Relaxed structures: In4Se3S

In a sheet of In4Se3S, every In atom was replaced by Al or Ga. Each began in the structure of In4Se3S, and the atoms and the in-plane lattice relaxed within its symmetry.

A sheet of Al4Se3S, relaxed in PBE (VASP):
8
Lattice="3.7285 0 0 0 6.4491 0 0 0 17.986" pbc="T T F"
Se 1.864 0.533 6.504
Se 0 3.76 6.523
Al 1.864 2.678 7.703
Al 0 5.917 7.701
Al 1.864 2.648 10.291
Al 0 5.943 10.29
S 1.864 0.532 11.296
Se 0 3.759 11.471
